Relaxed structures: MnPd2Au

One point defect at a time was put into MnPd2Au: Pd vacancy; H interstitial. The perfect cell has 32 atoms. Its lattice was held, and the atoms relaxed.

MnPd2Au (P4/mmm), spin-polarized, relaxed in r2SCAN:
{"group": "P4/mmm", "cell": {"a": 4.006, "c": 3.855}, "sites": [["Au", "1c", 0.5, 0.5, 0], ["Mn", "1a", 0, 0, 0], ["Pd", "2e", 0, 0.5, 0.5]]}

A neutral Pd vacancy in MnPd2Au (P4/mmm), 32-atom cell, spin-polarized, relaxed in r2SCAN:
{"group": "Immm", "cell": {"a": 8.012, "b": 8.012, "c": 15.42}, "sites": [["Au", "8l", 0, 0.2498, 0.1249], ["Au", "8l", 0, 0.2561, 0.3775], ["Mn", "8m", 0.2489, 0.5, 0.3755], ["Mn", "8m", 0.2492, 0, 0.3752], ["Pd", "2a", 0, 0, 0], ["Pd", "2c", 0, 0, 0.5], ["Pd", "2d", 0, 0.5, 0], ["Pd", "4i", 0, 0, 0.2508], ["Pd", "4j", 0, 0.5, 0.2507], ["Pd", "8k", 0.25, 0.25, 0.25], ["Pd", "8n", 0.2482, 0.2533, 0.5]]}

A neutral Pd vacancy in MnPd2Au (P4/mmm), 32-atom cell, spin-polarized, relaxed in PBEsol:
{"group": "Immm", "cell": {"a": 7.869, "b": 7.869, "c": 15.405}, "sites": [["Au", "8l", 0, 0.2499, 0.1248], ["Au", "8l", 0, 0.2565, 0.3774], ["Mn", "8m", 0.2488, 0, 0.3755], ["Mn", "8m", 0.2494, 0.5, 0.3755], ["Pd", "2a", 0, 0, 0], ["Pd", "2c", 0, 0, 0.5], ["Pd", "2d", 0, 0.5, 0], ["Pd", "4i", 0, 0, 0.251], ["Pd", "4j", 0, 0.5, 0.2503], ["Pd", "8k", 0.25, 0.25, 0.25], ["Pd", "8n", 0.2478, 0.2544, 0.5]]}

A neutral H interstitial in MnPd2Au (P4/mmm), 32-atom cell, spin-polarized, relaxed in r2SCAN:
{"group": "I4/mmm", "cell": {"a": 8.012, "c": 15.42}, "sites": [["Au", "4e", 0, 0, 0.125], ["Au", "4e", 0, 0, 0.3708], ["Au", "8g", 0, 0.5, 0.1248], ["H", "2b", 0, 0, 0.5], ["Mn", "16m", 0.2484, 0.2484, 0.1257], ["Pd", "8i", 0, 0.2499, 0], ["Pd", "8j", 0, 0.2503, 0.5], ["Pd", "16n", 0, 0.2509, 0.2497]]}

A neutral H interstitial in MnPd2Au (P4/mmm), 32-atom cell, spin-polarized, relaxed in PBEsol:
{"group": "I4/mmm", "cell": {"a": 7.869, "c": 15.405}, "sites": [["Au", "4e", 0, 0, 0.125], ["Au", "4e", 0, 0, 0.3711], ["Au", "8g", 0, 0.5, 0.1249], ["H", "2b", 0, 0, 0.5], ["Mn", "16m", 0.2484, 0.2484, 0.1257], ["Pd", "8i", 0, 0.2498, 0], ["Pd", "8j", 0, 0.251, 0.5], ["Pd", "16n", 0, 0.2508, 0.2496]]}
